Relaxed structures: Ge2ZrHfO6

In Ge2ZrHfO6, every Ge atom was replaced by Sn or Pb. Each began in the structure of Ge2ZrHfO6, and the atoms and the lattice relaxed within its symmetry.

Ge2ZrHfO6 (Pmm2), unstable to distortion according to a learned potential, relaxed in LAK (VASP):
{"group": "Pmm2", "cell": {"a": 4.034, "b": 8.075, "c": 4.372}, "sites": [["Ge", "2g", 0, 0.2522, 0.8023], ["Hf", "1d", 0.5, 0.5, 0.4268], ["O", "1a", 0, 0, 0.5499], ["O", "1b", 0, 0.5, 0.5424], ["O", "1c", 0.5, 0, 0.9892], ["O", "1d", 0.5, 0.5, 0.9918], ["O", "2h", 0.5, 0.2525, 0.546], ["Zr", "1c", 0.5, 0, 0.4228]]}

Ge2ZrHfO6 (Pmm2), unstable to distortion according to a learned potential, relaxed in optB88-vdW (SIESTA):
{"group": "Pmm2", "cell": {"a": 4.056, "b": 8.115, "c": 4.294}, "sites": [["Ge", "2g", 0, 0.2511, 0.8172], ["Hf", "1d", 0.5, 0.5, 0.4313], ["O", "1a", 0, 0, 0.5443], ["O", "1b", 0, 0.5, 0.5385], ["O", "1c", 0.5, 0, 0.9788], ["O", "1d", 0.5, 0.5, 0.9813], ["O", "2h", 0.5, 0.2515, 0.5414], ["Zr", "1c", 0.5, 0, 0.4283]]}

Sn2ZrHfO6 (Pmm2), unstable to distortion according to a learned potential, relaxed in PBEsol (GPAW):
{"group": "Pmm2", "cell": {"a": 4.064, "b": 8.13, "c": 4.261}, "sites": [["Hf", "1d", 0.5, 0.5, 0.4324], ["O", "1a", 0, 0, 0.5327], ["O", "1b", 0, 0.5, 0.5284], ["O", "1c", 0.5, 0, 0.9748], ["O", "1d", 0.5, 0.5, 0.9726], ["O", "2h", 0.5, 0.2502, 0.5305], ["Sn", "2g", 0, 0.2502, 0.8453], ["Zr", "1c", 0.5, 0, 0.4272]]}

Sn2ZrHfO6 (Pmm2), unstable to distortion according to a learned potential, relaxed in LAK (VASP):
{"group": "Pmm2", "cell": {"a": 4.096, "b": 8.2, "c": 4.383}, "sites": [["Hf", "1d", 0.5, 0.5, 0.4256], ["O", "1a", 0, 0, 0.5352], ["O", "1b", 0, 0.5, 0.5282], ["O", "1c", 0.5, 0, 0.9843], ["O", "1d", 0.5, 0.5, 0.9865], ["O", "2h", 0.5, 0.2526, 0.5315], ["Sn", "2g", 0, 0.252, 0.837], ["Zr", "1c", 0.5, 0, 0.4226]]}

Sn2ZrHfO6 (Pmm2), unstable to distortion according to a learned potential, relaxed in optB88-vdW (SIESTA):
{"group": "Pmm2", "cell": {"a": 4.121, "b": 8.246, "c": 4.289}, "sites": [["Hf", "1d", 0.5, 0.5, 0.4337], ["O", "1a", 0, 0, 0.5261], ["O", "1b", 0, 0.5, 0.5208], ["O", "1c", 0.5, 0, 0.9735], ["O", "1d", 0.5, 0.5, 0.9757], ["O", "2h", 0.5, 0.2515, 0.5233], ["Sn", "2g", 0, 0.251, 0.8559], ["Zr", "1c", 0.5, 0, 0.4314]]}

Pb2ZrHfO6 (Pmm2), unstable to distortion according to a learned potential, relaxed in r2SCAN (VASP):
{"group": "Pmm2", "cell": {"a": 4.124, "b": 8.253, "c": 4.227}, "sites": [["Hf", "1d", 0.5, 0.5, 0.4432], ["O", "1a", 0, 0, 0.5146], ["O", "1b", 0, 0.5, 0.5069], ["O", "1c", 0.5, 0, 0.9731], ["O", "1d", 0.5, 0.5, 0.9746], ["O", "2h", 0.5, 0.2522, 0.5105], ["Pb", "2g", 0, 0.2517, 0.8725], ["Zr", "1c", 0.5, 0, 0.4414]]}

Pb2ZrHfO6 (Pmm2), unstable to distortion according to a learned potential, relaxed in LAK (VASP):
{"group": "Pmm2", "cell": {"a": 4.146, "b": 8.297, "c": 4.29}, "sites": [["Hf", "1d", 0.5, 0.5, 0.4398], ["O", "1a", 0, 0, 0.5162], ["O", "1b", 0, 0.5, 0.5096], ["O", "1c", 0.5, 0, 0.9776], ["O", "1d", 0.5, 0.5, 0.98], ["O", "2h", 0.5, 0.2525, 0.5126], ["Pb", "2g", 0, 0.2518, 0.8673], ["Zr", "1c", 0.5, 0, 0.4366]]}

Pb2ZrHfO6 (Pmm2), unstable to distortion according to a learned potential, relaxed in optB88-vdW (SIESTA):
{"group": "Pmm2", "cell": {"a": 4.154, "b": 8.312, "c": 4.242}, "sites": [["Hf", "1d", 0.5, 0.5, 0.4435], ["O", "1a", 0, 0, 0.5084], ["O", "1b", 0, 0.5, 0.5025], ["O", "1c", 0.5, 0, 0.971], ["O", "1d", 0.5, 0.5, 0.9718], ["O", "2h", 0.5, 0.2515, 0.5052], ["Pb", "2g", 0, 0.251, 0.8847], ["Zr", "1c", 0.5, 0, 0.4425]]}

Sn2ZrHfO6 (Pmm2), held on the lattice of Ge2ZrHfO6, relaxed in r2SCAN (VASP):
{"group": "Pmm2", "cell": {"a": 4.015, "b": 8.035, "c": 4.275}, "sites": [["Hf", "1d", 0.5, 0.5, 0.4261], ["O", "1a", 0, 0, 0.5366], ["O", "1b", 0, 0.5, 0.5301], ["O", "1c", 0.5, 0, 0.9691], ["O", "1d", 0.5, 0.5, 0.9742], ["O", "2h", 0.5, 0.2519, 0.5332], ["Sn", "2g", 0, 0.2512, 0.8482], ["Zr", "1c", 0.5, 0, 0.4208]]}

Sn2ZrHfO6 (Pmm2), held on the lattice of Ge2ZrHfO6, relaxed in PBEsol (GPAW):
{"group": "Pmm2", "cell": {"a": 3.996, "b": 7.992, "c": 4.274}, "sites": [["Hf", "1d", 0.5, 0.5, 0.4244], ["O", "1a", 0, 0, 0.5356], ["O", "1b", 0, 0.5, 0.5322], ["O", "1c", 0.5, 0, 0.9695], ["O", "1d", 0.5, 0.5, 0.9681], ["O", "2h", 0.5, 0.2501, 0.5339], ["Sn", "2g", 0, 0.25, 0.8513], ["Zr", "1c", 0.5, 0, 0.4194]]}

Sn2ZrHfO6 (Pmm2), held on the lattice of Ge2ZrHfO6, relaxed in LAK (VASP):
{"group": "Pmm2", "cell": {"a": 4.034, "b": 8.075, "c": 4.37}, "sites": [["Hf", "1d", 0.5, 0.5, 0.4221], ["O", "1a", 0, 0, 0.5369], ["O", "1b", 0, 0.5, 0.5307], ["O", "1c", 0.5, 0, 0.9773], ["O", "1d", 0.5, 0.5, 0.982], ["O", "2h", 0.5, 0.2522, 0.5336], ["Sn", "2g", 0, 0.2514, 0.8432], ["Zr", "1c", 0.5, 0, 0.4168]]}

Sn2ZrHfO6 (Pmm2), held on the lattice of Ge2ZrHfO6, relaxed in optB88-vdW (SIESTA):
{"group": "Pmm2", "cell": {"a": 4.056, "b": 8.115, "c": 4.294}, "sites": [["Hf", "1d", 0.5, 0.5, 0.4277], ["O", "1a", 0, 0, 0.5286], ["O", "1b", 0, 0.5, 0.5232], ["O", "1c", 0.5, 0, 0.9686], ["O", "1d", 0.5, 0.5, 0.9717], ["O", "2h", 0.5, 0.2513, 0.5258], ["Sn", "2g", 0, 0.2507, 0.8618], ["Zr", "1c", 0.5, 0, 0.4246]]}
